Relaxed structures from a DFT study of interstitial Si in ZnTe (F-43m)

They can include metastable forms and reference structures, such as a clean host or a free molecule. Learned potentials proposed many of the starting structures, and made any amorphous part.

A periodic cell (SiTe27Zn27, charge +2), relaxed in r2SCAN+rVV10:
55
Lattice="9.1221 0 -9.1221 0 9.1221 -9.1221 9.1221 9.1221 0" pbc="T T T"
Te 10.636 10.628 -16.732
Te 13.694 13.675 -16.741
Te 16.731 16.725 -16.734
Te 10.647 7.592 -13.675
Te 7.597 10.645 -13.68
Te 13.685 10.617 -13.683
Te 10.632 13.675 -13.669
Si 13.674 13.665 -13.677
Te 16.733 13.671 -13.699
Te 13.681 16.72 -13.686
Zn 9.123 9.128 -12.199
Zn 6.166 6.159 -12.082
Zn 12.076 12.072 -12.073
Te 4.567 10.644 -10.651
Te 7.593 13.671 -10.655
Te 10.645 4.566 -10.648
Te 7.641 7.641 -10.604
Te 13.673 7.592 -10.649
Te 10.594 10.592 -10.593
Te 16.729 10.63 -10.637
Te 13.667 13.673 -10.63
Te 10.635 16.727 -10.636
Zn 6.117 3.011 -9.101
Zn 3 6.126 -9.087
Zn 9.125 6.054 -9.122
Zn 6.046 9.129 -9.123
Zn 12.202 9.128 -9.12
Zn 9.123 12.207 -9.119
Te 7.6 4.568 -7.599
Te 4.571 7.594 -7.596
Te 10.604 7.643 -7.641
Te 7.648 10.593 -7.648
Te 13.678 10.646 -7.595
Te 10.652 13.674 -7.59
Zn 12.084 6.157 -6.167
Zn 6.165 12.077 -6.169
Zn 6.12 0.026 -6.119
Zn 9.107 3.01 -6.115
Zn 3.054 3.053 -6.07
Zn 0.031 6.124 -6.121
Zn 6.074 6.075 -6.073
Zn 3.007 9.1 -6.114
Zn 9.125 9.128 -6.044
Te 4.562 4.559 -4.562
Te 7.596 7.592 -4.571
Te 10.65 10.646 -4.567
Zn 6.072 3.051 -3.053
Zn 3.05 6.074 -3.05
Zn 3.005 0.026 -3.006
Zn 0.02 3.01 -3.008
Zn 9.09 6.125 -3
Zn 6.118 9.096 -3.004
Zn 0 0.002 -0.001
Zn 3.009 3.01 -0.02
Zn 6.123 6.122 -0.036

A periodic cell (SiTe27Zn27, charge +4), relaxed in r2SCAN+rVV10:
55
Lattice="9.1221 0 -9.1221 0 9.1221 -9.1221 9.1221 9.1221 0" pbc="T T T"
Te 16.801 16.814 -16.798
Te 10.62 10.717 -16.735
Te 13.688 13.742 -16.71
Zn 12.199 9.17 -15.153
Zn 15.213 12.231 -15.207
Zn 9.239 6.106 -15.044
Te 7.651 10.665 -13.687
Te 13.678 10.755 -13.672
Te 16.71 13.736 -13.681
Te 10.652 13.755 -13.67
Te 13.688 16.715 -13.693
Te 10.672 7.703 -13.643
Zn 9.205 3.165 -12.191
Zn 15.161 9.164 -12.196
Zn 12.149 6.144 -12.146
Zn 6.112 6.152 -12.131
Zn 9.12 9.165 -12.103
Zn 12.147 12.24 -12.144
Te 13.645 7.7 -10.671
Te 10.652 10.701 -10.653
Te 7.522 13.657 -10.714
Te 13.671 13.752 -10.653
Te 10.638 4.643 -10.636
Te 7.606 7.645 -10.634
Te 4.565 10.663 -10.597
Te 16.738 10.714 -10.624
Te 10.569 16.838 -10.577
Zn 12.195 3.171 -9.195
Zn 15.056 6.111 -9.235
Zn 9.155 15.012 -9.154
Si 9.119 0.178 -9.117
Zn 9.121 6.161 -9.124
Zn 6.136 9.158 -9.117
Zn 12.105 9.164 -9.122
Zn 9.115 12.091 -9.114
Zn 6.048 3.179 -9.047
Zn 3.185 6.111 -8.996
Te 7.599 4.653 -7.605
Te 10.633 7.643 -7.612
Te 4.586 7.707 -7.568
Te 7.581 10.695 -7.585
Te 13.685 10.659 -7.65
Te 10.708 13.655 -7.522
Zn 6.085 6.148 -6.094
Zn 12.131 6.153 -6.114
Zn 9.115 9.153 -6.141
Zn 9.045 3.19 -6.047
Zn 5.947 0.185 -5.943
Zn 3.198 2.927 -5.93
Te 4.559 4.65 -4.561
Te 7.563 7.701 -4.597
Te 10.595 10.656 -4.572
Zn 3.213 0.21 -3.212
Zn 5.935 2.932 -3.194
Zn 8.998 6.118 -3.186

A periodic cell (SiTe27Zn27), relaxed in r2SCAN+rVV10:
55
Lattice="9.1221 0 -9.1221 0 9.1221 -9.1221 9.1221 9.1221 0" pbc="T T T"
Te 10.532 10.727 -16.868
Te 13.605 13.651 -16.717
Te 16.253 16.713 -16.435
Zn 18.154 15.303 -15.267
Zn 15.133 12.133 -15.192
Te 13.539 10.516 -13.869
Te 10.579 7.613 -13.704
Te 10.608 13.664 -13.688
Te 16.69 13.669 -13.732
Te 7.552 10.694 -13.631
Te 13.593 16.704 -13.632
Zn 15.087 9.174 -12.254
Zn 12.168 12.09 -12.27
Zn 9.107 3.101 -12.181
Zn 12.137 6.151 -12.185
Zn 9.104 9.148 -12.166
Zn 15.198 15.189 -12.185
Zn 9.232 15.306 -12.1
Te 11.122 16.64 -10.825
Te 10.63 4.599 -10.678
Te 7.604 7.586 -10.68
Te 10.617 10.671 -10.662
Te 16.62 10.684 -10.74
Te 13.758 13.528 -10.734
Te 13.635 7.65 -10.649
Te 4.667 10.739 -10.612
Te 7.649 13.84 -10.576
Zn 17.562 8.978 -9.15
Zn 6.097 3.032 -9.086
Zn 3.311 5.962 -9.145
Zn 9.124 6.108 -9.127
Zn 15.072 6.099 -9.091
Zn 6.178 9.149 -9.138
Zn 12.125 9.174 -9.118
Zn 9.132 12.214 -9.131
Si 1.211 7.987 -8.37
Te 7.614 4.561 -7.606
Te 4.754 7.547 -7.633
Te 10.622 7.627 -7.599
Te 7.629 10.691 -7.597
Te 13.603 10.723 -7.587
Te 10.638 13.775 -7.65
Zn 2.856 8.935 -6.408
Zn 9.067 3.035 -6.065
Zn 3.013 3.172 -6.071
Zn 12.11 6.085 -6.085
Zn 9.138 9.177 -6.069
Zn 6.205 6.108 -6.013
Zn 5.83 0.16 -5.888
Te 10.651 10.719 -4.563
Te 4.58 4.634 -4.549
Te 7.665 7.662 -4.494
Zn 3.198 0.233 -3.105
Zn 6.149 3.208 -2.989
Zn 3.024 3.079 -0.061

A periodic cell (SiTe27Zn27, charge -2), relaxed in r2SCAN+rVV10:
55
Lattice="9.1221 0 -9.1221 0 9.1221 -9.1221 9.1221 9.1221 0" pbc="T T T"
Te 10.732 10.669 -16.8
Te 13.796 13.689 -16.782
Te 16.357 16.809 -16.379
Zn 9.143 12.061 -15.282
Zn 12.239 15.106 -15.203
Zn 14.871 18.225 -14.873
Te 10.67 7.576 -13.792
Te 13.771 10.535 -13.794
Te 10.704 13.467 -13.822
Te 16.81 13.712 -13.83
Te 7.59 10.598 -13.718
Te 13.476 16.626 -13.467
Zn 12.255 12.06 -12.258
Zn 9.476 15.263 -12.266
Zn 9.148 9.093 -12.231
Zn 6.171 12.179 -12.182
Zn 15.225 15.102 -12.25
Si 11.294 16.343 -11.268
Te 16.775 10.66 -10.756
Te 7.706 13.667 -10.777
Te 10.696 4.589 -10.702
Te 7.615 7.548 -10.719
Te 13.766 7.572 -10.679
Te 10.697 10.572 -10.704
Te 4.633 10.702 -10.663
Te 13.846 13.454 -10.721
Zn 12.301 15.216 -9.478
Te 9.519 16.38 -9.419
Zn 9.159 6.093 -9.157
Zn 6.111 9.106 -9.174
Zn 9.2 12.186 -9.197
Zn 6.299 15.25 -9.174
Zn 12.223 9.094 -9.147
Zn 15.293 12.059 -9.136
Zn 8.723 0.344 -8.754
Te 4.599 7.514 -7.728
Te 7.686 10.61 -7.683
Te 10.812 13.618 -7.703
Te 7.651 4.514 -7.648
Te 10.716 7.549 -7.611
Te 13.722 10.594 -7.596
Zn 9.212 15.278 -6.381
Zn 3.089 9.06 -6.213
Zn 6.129 6.094 -6.132
Zn 9.178 9.105 -6.102
Zn 6.16 12.127 -6.144
Zn 12.194 12.139 -6.14
Te 4.617 4.535 -4.617
Te 7.714 7.519 -4.598
Te 10.66 10.682 -4.604
Zn 0.03 3.126 -3.132
Zn 3.112 6.107 -3.125
Zn 6.178 9.056 -3.106
Zn 2.727 0.229 -2.692
Zn 3.123 3.117 -0.037

A periodic cell (SiTe27Zn27, charge -1, atomic moments summing to 0.5 μB), relaxed in r2SCAN+rVV10:
55
Lattice="9.1221 0 -9.1221 0 9.1221 -9.1221 9.1221 9.1221 0" pbc="T T T"
Te 13.739 13.65 -16.759
Te 10.695 10.668 -16.729
Te 16.519 16.744 -16.513
Zn 9.144 12.132 -15.214
Zn 12.242 15.167 -15.209
Zn 5.945 9.125 -15.034
Te 13.739 10.537 -13.773
Te 10.717 13.563 -13.756
Te 16.772 13.66 -13.783
Te 10.663 7.568 -13.743
Te 7.614 10.63 -13.687
Te 13.653 16.673 -13.606
Zn 9.154 9.106 -12.2
Zn 12.25 12.079 -12.222
Zn 6.098 12.161 -12.179
Zn 15.25 15.13 -12.223
Zn 9.366 15.24 -12.191
Si 11.488 16.291 -11.412
Te 16.731 10.681 -10.751
Te 10.679 4.575 -10.68
Te 7.627 7.562 -10.696
Te 13.741 7.573 -10.666
Te 10.689 10.6 -10.678
Te 4.587 10.66 -10.66
Te 13.863 13.473 -10.704
Te 7.635 13.64 -10.737
Te 9.643 16.419 -9.692
Zn 12.289 15.163 -9.438
Zn 6.097 9.097 -9.175
Zn 9.169 12.18 -9.171
Zn 6.166 2.961 -9.097
Zn 9.155 6.094 -9.143
Zn 12.213 9.107 -9.141
Zn 6.169 15.181 -9.147
Zn 8.773 0.348 -8.835
Te 4.577 7.517 -7.718
Te 7.655 10.6 -7.676
Te 10.759 13.661 -7.697
Te 7.653 4.534 -7.622
Te 10.703 7.567 -7.612
Te 13.713 10.611 -7.596
Zn 3.075 9.041 -6.179
Zn 9.18 15.184 -6.204
Zn 6.123 6.093 -6.121
Zn 9.165 9.111 -6.111
Zn 6.133 12.105 -6.14
Zn 12.189 12.183 -6.146
Te 4.601 4.552 -4.608
Te 7.704 7.541 -4.584
Te 10.645 10.702 -4.641
Zn 0.042 3.099 -3.103
Zn 3.095 6.09 -3.092
Zn 6.15 9.057 -3.095
Zn 2.849 0.181 -2.924
Zn 3.076 3.067 -0.034

A periodic cell (SiTe27Zn27, charge +1, atomic moments summing to 0.5 μB), relaxed in r2SCAN+rVV10:
55
Lattice="9.1221 0 -9.1221 0 9.1221 -9.1221 9.1221 9.1221 0" pbc="T T T"
Te 13.717 13.687 -16.757
Te 10.621 10.655 -16.722
Te 16.759 16.699 -16.737
Zn 12.155 9.162 -15.217
Te 10.68 7.627 -13.674
Te 7.563 10.609 -13.678
Te 13.687 10.684 -13.675
Te 16.917 13.656 -13.747
Te 13.679 16.747 -13.684
Te 10.473 13.667 -13.646
Si 13.715 13.823 -13.613
Zn 6.215 6.046 -12.175
Zn 9.115 9.118 -12.182
Zn 15.211 9.147 -12.146
Zn 12.052 12.156 -12.123
Zn 12.119 18.23 -12.109
Te 16.74 10.656 -10.655
Te 10.674 4.566 -10.631
Te 7.612 7.592 -10.641
Te 13.688 7.614 -10.649
Te 4.553 10.618 -10.641
Te 10.605 10.603 -10.613
Te 7.561 13.653 -10.638
Te 13.632 13.691 -10.592
Te 10.593 16.704 -10.641
Zn 9.117 0.018 -9.124
Zn 2.994 6.126 -9.09
Zn 9.127 6.065 -9.12
Zn 6.068 9.115 -9.126
Zn 12.171 9.109 -9.116
Zn 3.039 12.14 -9.119
Zn 15.206 12.132 -9.126
Zn 9.118 12.185 -9.121
Te 7.565 4.568 -7.622
Te 4.549 7.62 -7.596
Te 10.635 7.587 -7.599
Te 7.633 10.603 -7.629
Te 13.687 10.617 -7.606
Te 10.684 13.649 -7.612
Zn 3.072 3.031 -6.076
Zn 9.037 3.009 -6.106
Zn 12.077 6.043 -6.072
Zn 0.123 6.118 -6.135
Zn 6.059 6.09 -6.086
Zn 9.13 9.116 -6.064
Zn 15.246 9.108 -6.14
Zn 6.18 12.158 -6.121
Te 4.561 4.558 -4.563
Te 7.56 7.623 -4.576
Te 10.684 10.607 -4.574
Zn 0.092 3.003 -3.024
Zn 6.053 3.03 -3.047
Zn 3.061 6.089 -3.041
Zn 9.005 6.111 -3.007
Zn 6.106 6.112 -0.031

A periodic cell (SiTe27Zn27, charge +3, atomic moments summing to 0.6 μB), relaxed in r2SCAN+rVV10:
55
Lattice="9.1221 0 -9.1221 0 9.1221 -9.1221 9.1221 9.1221 0" pbc="T T T"
Te 10.646 10.766 -16.719
Te 13.669 13.73 -16.701
Te 16.734 16.718 -16.729
Zn 12.176 9.181 -15.178
Zn 15.205 12.227 -15.201
Zn 9.189 6.099 -15.067
Te 10.66 7.691 -13.658
Te 7.648 10.669 -13.688
Te 13.677 10.729 -13.678
Te 10.659 13.74 -13.689
Te 16.702 13.73 -13.668
Te 13.691 16.731 -13.693
Zn 9.183 3.165 -12.182
Zn 15.183 9.184 -12.174
Zn 12.155 12.233 -12.154
Zn 6.109 6.156 -12.133
Zn 12.152 6.157 -12.148
Zn 9.127 9.167 -12.115
Te 13.662 7.69 -10.659
Te 10.649 10.706 -10.651
Te 16.707 10.784 -10.654
Te 7.524 13.665 -10.712
Te 13.688 13.739 -10.66
Te 10.641 4.652 -10.64
Te 7.608 7.656 -10.632
Te 4.562 10.671 -10.598
Te 10.644 16.741 -10.638
Zn 12.181 3.164 -9.179
Zn 15.073 6.103 -9.184
Si 9.113 0.161 -9.129
Zn 6.056 3.173 -9.063
Zn 9.12 6.156 -9.122
Zn 6.123 9.163 -9.111
Zn 12.118 9.167 -9.128
Zn 9.119 12.136 -9.115
Zn 9.143 15.084 -9.14
Zn 3.166 6.106 -9.049
Te 7.598 4.656 -7.601
Te 4.576 7.695 -7.577
Te 10.63 7.655 -7.613
Te 7.585 10.702 -7.587
Te 13.688 10.664 -7.648
Te 10.71 13.664 -7.525
Zn 9.065 3.172 -6.06
Zn 6.088 6.159 -6.089
Zn 12.133 6.16 -6.109
Zn 9.112 9.162 -6.124
Zn 5.994 0.154 -5.99
Zn 3.18 2.942 -5.95
Te 4.557 4.654 -4.561
Te 7.577 7.694 -4.577
Te 10.598 10.667 -4.564
Zn 3.165 0.172 -3.164
Zn 5.952 2.948 -3.176
Zn 9.052 6.112 -3.162

A periodic cell (SiTe27Zn27, charge +2), relaxed in r2SCAN+rVV10:
55
Lattice="9.1221 0 -9.1221 0 9.1221 -9.1221 9.1221 9.1221 0" pbc="T T T"
Te 10.656 10.622 -16.729
Te 13.688 13.678 -16.704
Te 16.719 16.724 -16.683
Zn 9.176 6.063 -15.123
Zn 9.179 12.217 -15.144
Zn 5.989 9.07 -15.027
Te 13.683 10.648 -13.674
Te 10.662 13.7 -13.654
Te 16.708 13.677 -13.672
Te 10.666 7.596 -13.649
Te 7.604 10.639 -13.635
Te 13.625 16.665 -13.611
Zn 15.161 9.086 -12.166
Zn 12.153 12.134 -12.157
Zn 6.114 6.085 -12.132
Zn 12.171 6.07 -12.136
Zn 9.157 9.092 -12.116
Te 13.636 13.712 -10.666
Te 10.692 16.658 -10.691
Te 10.647 4.563 -10.621
Te 7.598 7.6 -10.618
Te 13.675 7.59 -10.626
Te 4.572 10.631 -10.618
Te 10.644 10.648 -10.616
Te 16.727 10.633 -10.643
Te 7.62 13.683 -10.61
Zn 15.122 12.259 -9.166
Zn 9.237 18.162 -9.226
Zn 3.036 6.076 -9.07
Zn 9.144 6.101 -9.127
Zn 15.179 6.071 -9.133
Zn 6.09 9.126 -9.098
Zn 12.143 9.089 -9.13
Zn 9.12 12.156 -9.087
Si 7.557 1.389 -7.656
Te 7.593 4.565 -7.587
Te 4.563 7.596 -7.597
Te 10.63 7.603 -7.579
Te 7.595 10.638 -7.59
Te 13.667 10.625 -7.561
Te 10.635 13.676 -7.581
Zn 12.154 6.08 -6.103
Zn 9.1 9.132 -6.078
Zn 6.086 12.159 -6.078
Zn 3.012 3.09 -6.008
Zn 6.044 6.105 -6.038
Zn 3.067 9.088 -6.045
Te 7.597 7.602 -4.553
Te 10.625 10.632 -4.558
Te 4.564 4.562 -4.529
Zn 0.05 3.096 -3.06
Zn 3.039 0.05 -3.025
Zn 6.057 3.082 -2.979
Zn 9.084 6.075 -3.047
Zn 3.073 3.071 -0.023

A periodic cell (SiTe27Zn27, charge +1, atomic moments summing to 0.5 μB), relaxed in r2SCAN+rVV10:
55
Lattice="9.1221 0 -9.1221 0 9.1221 -9.1221 9.1221 9.1221 0" pbc="T T T"
Te 13.697 13.717 -16.754
Te 10.701 10.665 -16.71
Te 16.75 16.75 -16.745
Zn 9.147 6.127 -15.219
Te 13.797 10.668 -13.767
Te 10.6 13.699 -13.756
Te 10.634 7.638 -13.674
Te 7.571 10.656 -13.718
Te 16.795 13.692 -13.697
Te 13.69 16.721 -13.717
Zn 15.23 15.203 -12.252
Zn 9.01 9.088 -12.196
Zn 11.892 12.176 -12.166
Zn 9.13 15.207 -12.165
Si 13.579 10.824 -10.96
Te 10.682 4.591 -10.651
Te 7.549 7.555 -10.653
Te 13.679 7.65 -10.693
Te 4.563 10.645 -10.664
Te 16.924 10.605 -10.679
Te 7.552 13.729 -10.675
Te 13.661 13.714 -10.695
Te 10.682 16.697 -10.678
Te 10.372 10.634 -10.572
Zn 9.104 6.069 -9.151
Zn 6.05 9.114 -9.15
Zn 15.247 12.089 -9.221
Zn 15.208 6.148 -9.131
Zn 0.125 9.093 -9.092
Zn 12.074 9.157 -9.134
Zn 8.959 12.239 -9.059
Zn 12.109 15.201 -9.087
Te 7.576 4.519 -7.673
Te 4.554 7.58 -7.616
Te 10.622 7.579 -7.629
Te 7.552 10.611 -7.601
Te 13.662 10.641 -7.617
Te 10.609 13.667 -7.604
Zn 9.09 3.03 -6.134
Zn 3.04 3.065 -6.093
Zn 6.082 6.05 -6.135
Zn 12.181 6.105 -6.112
Zn 3.053 9.107 -6.074
Zn 9.142 9.141 -6.11
Zn 15.208 9.124 -6.112
Zn 6.17 12.267 -6.148
Te 4.559 4.573 -4.588
Te 7.648 7.544 -4.637
Te 10.681 10.623 -4.601
Zn 3.068 0.006 -3.061
Zn 0.118 3.069 -3.084
Zn 6.067 3.058 -3.063
Zn 3.043 6.104 -3.082
Zn 6.26 9.088 -3.091
Zn 3.069 3.064 -0.022

A periodic cell (SiTe27Zn27), relaxed in r2SCAN+rVV10:
55
Lattice="9.1221 0 -9.1221 0 9.1221 -9.1221 9.1221 9.1221 0" pbc="T T T"
Te 10.539 10.483 -16.686
Te 16.764 16.684 -16.72
Te 13.273 13.614 -16.634
Zn 15.102 12.224 -15.315
Te 10.706 13.636 -13.787
Te 16.643 13.706 -13.789
Te 7.599 10.572 -13.706
Te 13.689 10.608 -13.748
Te 13.64 16.761 -13.713
Te 10.743 7.456 -13.566
Zn 18.091 12.148 -12.257
Zn 9.157 9.059 -12.219
Zn 12.192 12.14 -12.208
Zn 6.163 12.222 -12.162
Zn 15.165 15.217 -12.215
Te 8.092 13.568 -10.964
Te 7.53 7.632 -10.692
Te 10.701 10.568 -10.71
Te 16.678 10.605 -10.673
Te 13.677 13.67 -10.683
Te 10.698 16.771 -10.69
Te 10.375 4.486 -10.636
Te 13.733 7.709 -10.582
Te 4.542 10.737 -10.632
Zn 6.719 15.047 -9.298
Zn 3.062 6.099 -9.159
Zn 6.042 9.167 -9.153
Zn 9.273 12.112 -9.165
Zn 15.176 12.148 -9.15
Zn 11.873 2.942 -9.127
Zn 8.967 6.096 -9.135
Zn 12.136 9.138 -9.095
Te 10.519 7.649 -7.669
Te 7.559 10.742 -7.694
Te 7.554 4.518 -7.601
Te 4.562 7.612 -7.627
Te 13.668 10.64 -7.604
Te 10.678 13.692 -7.626
Zn 9.093 3.004 -6.096
Zn 3.06 3.074 -6.085
Zn 0.075 6.099 -6.054
Zn 6.063 6.081 -6.116
Zn 12.009 6.249 -6.075
Zn 15.185 9.111 -6.125
Zn 9.061 9.231 -6.146
Zn 3.002 9.032 -6.034
Te 4.595 4.555 -4.574
Te 7.624 7.607 -4.645
Te 10.608 10.685 -4.599
Zn 9.345 6.199 -3.255
Zn 3.058 0.108 -3.069
Zn 6.114 9.112 -3.125
Zn 3.148 5.874 -2.756
Si 4.779 4.966 -0.904
Zn 9.078 9.075 -0.061

A periodic cell (SiTe27Zn27), relaxed in r2SCAN+rVV10:
55
Lattice="9.1221 0 -9.1221 0 9.1221 -9.1221 9.1221 9.1221 0" pbc="T T T"
Zn 15.279 15.328 -18.156
Zn 9.169 9.332 -18.061
Te 13.892 13.694 -16.753
Te 16.785 16.82 -16.639
Te 10.797 10.861 -16.491
Si 11.518 13.021 -14.583
Te 13.475 16.57 -13.75
Te 10.689 7.603 -13.673
Te 13.975 10.44 -13.681
Te 7.432 10.506 -13.712
Te 16.755 13.681 -13.693
Te 9.651 13.381 -12.927
Zn 12.245 11.989 -12.472
Zn 9.16 3.078 -12.151
Zn 9.095 9.119 -12.197
Zn 15.123 15.174 -12.236
Zn 6.09 12.166 -12.138
Te 13.564 13.614 -10.79
Te 7.542 7.562 -10.732
Te 4.544 10.616 -10.663
Te 10.697 10.6 -10.746
Te 10.689 4.571 -10.625
Te 13.732 7.601 -10.606
Te 16.777 10.695 -10.581
Te 7.506 13.717 -10.509
Te 10.63 16.866 -10.501
Zn 9.087 6.103 -9.197
Zn 6.087 9.105 -9.165
Zn 12.143 9.137 -9.183
Zn 9.191 12.155 -9.213
Zn 15.094 12.188 -9.192
Zn 12.146 15.157 -9.175
Zn 3.179 12.256 -9.123
Te 7.521 4.592 -7.692
Te 4.549 7.571 -7.667
Te 10.585 7.635 -7.704
Te 7.661 10.616 -7.706
Te 13.645 10.628 -7.633
Te 10.64 13.67 -7.62
Zn 12.005 5.999 -6.337
Zn 3.057 3.06 -6.094
Zn 0.044 6.096 -6.069
Zn 6.059 6.096 -6.097
Zn 15.017 9.019 -6.07
Zn 9.16 9.18 -6.125
Zn 6.203 12.096 -6.106
Zn 8.843 3.111 -6.037
Zn 3.162 9.096 -6.025
Te 7.607 7.653 -4.652
Te 4.581 4.559 -4.559
Te 10.65 10.658 -4.569
Zn 12.141 9.105 -3.066
Zn 3.095 6.103 -3.023
Zn 6.243 9.039 -2.93
Zn 8.868 6.471 -2.791

A periodic cell (SiTe27Zn27, charge -1, atomic moments summing to 0.5 μB), relaxed in r2SCAN+rVV10:
55
Lattice="9.1221 0 -9.1221 0 9.1221 -9.1221 9.1221 9.1221 0" pbc="T T T"
Te 10.661 10.622 -16.716
Te 13.646 13.683 -16.711
Te 16.689 16.723 -16.708
Zn 9.116 6.165 -15.183
Zn 12.204 9.15 -15.175
Zn 9.15 12.157 -15.187
Zn 15.185 12.188 -15.197
Te 10.662 7.629 -13.661
Te 7.602 10.618 -13.689
Te 10.663 13.66 -13.654
Te 16.661 13.777 -13.716
Te 13.726 10.633 -13.63
Te 13.602 16.76 -13.607
Zn 12.18 6.096 -12.157
Zn 6.027 6.152 -12.176
Zn 9.121 9.143 -12.125
Zn 15.244 9.121 -12.077
Zn 6.063 12.091 -12.142
Zn 12.188 12.162 -12.123
Zn 9.142 15.137 -12.08
Te 10.661 4.539 -10.691
Te 16.865 10.632 -10.686
Te 7.606 7.591 -10.632
Te 13.684 7.584 -10.614
Te 4.541 10.575 -10.618
Te 10.668 10.627 -10.597
Te 7.578 13.6 -10.605
Te 13.736 13.678 -10.63
Te 10.644 16.535 -10.466
Zn 6.321 3.096 -9.285
Zn 9.156 6.027 -9.17
Zn 0.015 9.078 -9.093
Zn 6.123 9.133 -9.089
Zn 9.134 12.123 -9.064
Zn 6.082 15.174 -9.106
Zn 3.127 6.022 -9.034
Zn 12.151 9.089 -9.03
Te 13.97 10.665 -7.872
Te 7.649 4.563 -7.587
Te 10.533 7.53 -7.622
Te 4.607 7.597 -7.555
Te 10.591 13.746 -7.599
Te 7.608 10.629 -7.52
Zn 3.41 3.407 -6.465
Zn 6.15 6.099 -6.052
Zn 12.134 6.137 -6.079
Zn 15.135 9.125 -6.062
Zn 9.081 9.263 -5.82
Te 11.581 10.324 -5.803
Te 4.634 4.59 -4.533
Te 7.61 7.534 -4.464
Si 10.098 10.295 -3.782
Zn 9.159 12.313 -3.251
Zn 11.922 9.12 -2.874
Zn 3.046 3.034 -0.019

A periodic cell (SiTe27Zn27, charge -2), relaxed in r2SCAN+rVV10:
55
Lattice="9.1221 0 -9.1221 0 9.1221 -9.1221 9.1221 9.1221 0" pbc="T T T"
Zn 12.166 12.139 -18.167
Zn 18.076 18.173 -18.076
Te 10.645 10.551 -16.722
Te 16.653 16.485 -16.677
Te 13.627 13.669 -16.633
Zn 15.19 12.151 -15.16
Zn 12.317 15.357 -14.989
Te 7.978 10.692 -13.82
Te 10.682 7.466 -13.675
Te 13.658 10.589 -13.648
Te 10.655 13.727 -13.639
Te 16.667 13.692 -13.614
Si 13.245 16.4 -13.141
Zn 5.809 11.474 -12.464
Zn 6.045 6.345 -12.29
Zn 9.211 9.073 -12.181
Zn 12.143 12.172 -12.137
Zn 18.164 12.167 -12.116
Zn 8.957 14.981 -12.054
Zn 11.9 17.824 -11.862
Te 13.682 7.469 -10.651
Te 7.385 13.326 -10.74
Te 13.644 13.805 -10.738
Te 10.625 4.522 -10.586
Te 7.637 7.631 -10.63
Te 10.657 10.605 -10.626
Te 16.717 10.572 -10.63
Te 4.365 10.448 -10.487
Te 10.314 16.465 -10.352
Zn 6.199 3.293 -9.415
Zn 6.063 14.984 -9.184
Zn 9.225 6.21 -9.083
Zn 6.037 9.055 -9.058
Zn 12.235 9.101 -9.142
Zn 9.05 12.122 -9.107
Zn 12.062 15.017 -9.014
Te 13.835 10.854 -8.045
Te 7.681 4.6 -7.661
Te 4.527 7.452 -7.566
Te 10.749 7.644 -7.51
Te 7.562 10.556 -7.528
Te 10.668 13.391 -7.467
Zn 6.557 0.417 -6.634
Zn 9.334 3.179 -6.164
Zn 6.061 5.94 -6.054
Zn 3.05 9.043 -6.061
Zn 9.177 15.035 -6.054
Zn 9.104 9.069 -5.985
Zn 12.28 11.657 -5.966
Te 4.686 0.347 -4.983
Te 4.547 4.353 -4.579
Te 7.558 7.465 -4.521
Te 10.488 10.514 -4.324
Zn 3.075 5.917 -3.054
Zn 6.064 9.049 -3.024

A periodic cell (SiTe27Zn27, charge -2), relaxed in r2SCAN+rVV10:
55
Lattice="9.1221 0 -9.1221 0 9.1221 -9.1221 9.1221 9.1221 0" pbc="T T T"
Te 10.746 10.626 -16.765
Te 16.815 16.748 -16.776
Te 13.476 13.705 -16.495
Zn 15.219 18.139 -15.258
Zn 9.187 12.043 -15.203
Zn 11.96 15.117 -15.002
Te 10.708 7.494 -13.766
Te 7.641 10.435 -13.798
Te 13.727 10.631 -13.791
Te 16.747 13.636 -13.762
Te 13.675 16.654 -13.719
Te 10.517 13.576 -13.569
Zn 6.461 12.335 -12.266
Zn 9.182 9.019 -12.234
Zn 3.143 9.138 -12.182
Zn 12.154 12.046 -12.236
Zn 15.22 15.157 -12.21
Si 8.477 13.326 -11.559
Te 4.679 10.625 -10.779
Te 10.713 4.51 -10.655
Te 7.64 7.517 -10.68
Te 13.702 7.615 -10.738
Te 10.761 10.428 -10.692
Te 16.758 10.661 -10.683
Te 13.676 13.615 -10.709
Te 10.732 16.805 -10.646
Zn 9.33 12.408 -9.585
Te 6.66 13.294 -9.569
Zn 6.17 9.166 -9.164
Zn 3.222 12.138 -9.171
Zn 12.201 15.194 -9.164
Zn 6.097 3.049 -9.142
Zn 9.162 6.033 -9.131
Zn 12.213 9.018 -9.123
Zn 14.933 6.363 -8.874
Te 4.648 7.565 -7.676
Te 7.784 10.593 -7.685
Te 10.697 13.621 -7.694
Te 7.653 4.494 -7.592
Te 10.675 7.524 -7.588
Te 13.72 10.579 -7.639
Zn 6.17 12.118 -6.269
Zn 9.157 15.135 -6.183
Zn 6.122 6.058 -6.09
Zn 3.107 9.053 -6.142
Zn 9.144 9.095 -6.138
Zn 12.204 12.139 -6.12
Te 4.642 4.488 -4.593
Te 7.591 7.667 -4.614
Te 10.692 10.6 -4.605
Zn 0.066 3.047 -3.105
Zn 3.108 6.006 -3.088
Zn 6.092 9.191 -3.108
Zn 8.774 6.427 -2.666
Zn 0.077 0.072 -0.026
